Relaxed structures: K3VO4

Biaxial strain was applied to K3VO4 in the (001) plane. Positive strain is tensile. The atoms and the rest of the lattice relaxed, so that the only stress is the imposed one.

K3VO4 (I-42m), relaxed in LDA (SIESTA):
{"group": "I-42m", "cell": {"a": 5.444, "c": 10.049}, "sites": [["K", "2a", 0, 0, 0], ["K", "4d", 0, 0.5, 0.25], ["O", "8i", 0.1833, 0.1833, 0.5971], ["V", "2b", 0, 0, 0.5]]}

K3VO4 (I-42m), -2% biaxial strain in the (001) plane, relaxed in r2SCAN (our DFT code):
{"group": "I-42m", "cell": {"a": 5.484, "c": 10.563}, "sites": [["K", "2a", 0, 0, 0], ["K", "4d", 0, 0.5, 0.25], ["O", "8i", 0.1808, 0.1808, 0.5942], ["V", "2b", 0, 0, 0.5]]}

K3VO4 (I-42m), -2% biaxial strain in the (001) plane, relaxed in PBEsol (our DFT code):
{"group": "I-42m", "cell": {"a": 5.444, "c": 10.55}, "sites": [["K", "2a", 0, 0, 0], ["K", "4d", 0, 0.5, 0.25], ["O", "8i", 0.182, 0.182, 0.5946], ["V", "2b", 0, 0, 0.5]]}

K3VO4 (I-42m), -2% biaxial strain in the (001) plane, relaxed in LDA (SIESTA):
{"group": "I-42m", "cell": {"a": 5.336, "c": 10.338}, "sites": [["K", "2a", 0, 0, 0], ["K", "4d", 0, 0.5, 0.25], ["O", "8i", 0.1852, 0.1852, 0.596], ["V", "2b", 0, 0, 0.5]]}

K3VO4 (I-42m), -1% biaxial strain in the (001) plane, relaxed in r2SCAN (our DFT code):
{"group": "I-42m", "cell": {"a": 5.54, "c": 10.421}, "sites": [["K", "2a", 0, 0, 0], ["K", "4d", 0, 0.5, 0.25], ["O", "8i", 0.1797, 0.1797, 0.5948], ["V", "2b", 0, 0, 0.5]]}

K3VO4 (I-42m), -1% biaxial strain in the (001) plane, relaxed in PBEsol (our DFT code):
{"group": "I-42m", "cell": {"a": 5.5, "c": 10.417}, "sites": [["K", "2a", 0, 0, 0], ["K", "4d", 0, 0.5, 0.25], ["O", "8i", 0.1809, 0.1809, 0.595], ["V", "2b", 0, 0, 0.5]]}

K3VO4 (I-42m), -1% biaxial strain in the (001) plane, relaxed in LDA (SIESTA):
{"group": "I-42m", "cell": {"a": 5.391, "c": 10.194}, "sites": [["K", "2a", 0, 0, 0], ["K", "4d", 0, 0.5, 0.25], ["O", "8i", 0.1843, 0.1843, 0.5965], ["V", "2b", 0, 0, 0.5]]}

K3VO4 (I-42m), +1% biaxial strain in the (001) plane, relaxed in r2SCAN (our DFT code):
{"group": "I-42m", "cell": {"a": 5.651, "c": 10.113}, "sites": [["K", "2a", 0, 0, 0], ["K", "4d", 0, 0.5, 0.25], ["O", "8i", 0.1775, 0.1775, 0.5963], ["V", "2b", 0, 0, 0.5]]}

K3VO4 (I-42m), +1% biaxial strain in the (001) plane, relaxed in PBEsol (our DFT code):
{"group": "I-42m", "cell": {"a": 5.611, "c": 10.128}, "sites": [["K", "2a", 0, 0, 0], ["K", "4d", 0, 0.5, 0.25], ["O", "8i", 0.1787, 0.1787, 0.5964], ["V", "2b", 0, 0, 0.5]]}

K3VO4 (I-42m), +1% biaxial strain in the (001) plane, relaxed in LDA (SIESTA):
{"group": "I-42m", "cell": {"a": 5.5, "c": 9.891}, "sites": [["K", "2a", 0, 0, 0], ["K", "4d", 0, 0.5, 0.25], ["O", "8i", 0.1823, 0.1823, 0.5978], ["V", "2b", 0, 0, 0.5]]}

K3VO4 (I-42m), +2% biaxial strain in the (001) plane, relaxed in r2SCAN (our DFT code):
{"group": "I-42m", "cell": {"a": 5.707, "c": 9.945}, "sites": [["K", "2a", 0, 0, 0], ["K", "4d", 0, 0.5, 0.25], ["O", "8i", 0.1764, 0.1764, 0.5972], ["V", "2b", 0, 0, 0.5]]}

K3VO4 (I-42m), +2% biaxial strain in the (001) plane, relaxed in PBEsol (our DFT code):
{"group": "I-42m", "cell": {"a": 5.666, "c": 9.972}, "sites": [["K", "2a", 0, 0, 0], ["K", "4d", 0, 0.5, 0.25], ["O", "8i", 0.1776, 0.1776, 0.5973], ["V", "2b", 0, 0, 0.5]]}

K3VO4 (I-42m), +2% biaxial strain in the (001) plane, relaxed in LDA (SIESTA):
{"group": "I-42m", "cell": {"a": 5.554, "c": 9.732}, "sites": [["K", "2a", 0, 0, 0], ["K", "4d", 0, 0.5, 0.25], ["O", "8i", 0.1812, 0.1812, 0.5986], ["V", "2b", 0, 0, 0.5]]}

K3VO4 (I-42m), +2% biaxial strain in the (001) plane, other dimensions held, relaxed in r2SCAN (our DFT code):
{"group": "I-42m", "cell": {"a": 5.707, "c": 10.273}, "sites": [["K", "2a", 0, 0, 0], ["K", "4d", 0, 0.5, 0.25], ["O", "8i", 0.1758, 0.1758, 0.5954], ["V", "2b", 0, 0, 0.5]]}

K3VO4 (I-42m), +2% biaxial strain in the (001) plane, other dimensions held, relaxed in PBEsol (our DFT code):
{"group": "I-42m", "cell": {"a": 5.666, "c": 10.275}, "sites": [["K", "2a", 0, 0, 0], ["K", "4d", 0, 0.5, 0.25], ["O", "8i", 0.177, 0.177, 0.5956], ["V", "2b", 0, 0, 0.5]]}

K3VO4 (I-42m), +2% biaxial strain in the (001) plane, other dimensions held, relaxed in LDA (SIESTA):
{"group": "I-42m", "cell": {"a": 5.554, "c": 10.046}, "sites": [["K", "2a", 0, 0, 0], ["K", "4d", 0, 0.5, 0.25], ["O", "8i", 0.1805, 0.1805, 0.5971], ["V", "2b", 0, 0, 0.5]]}
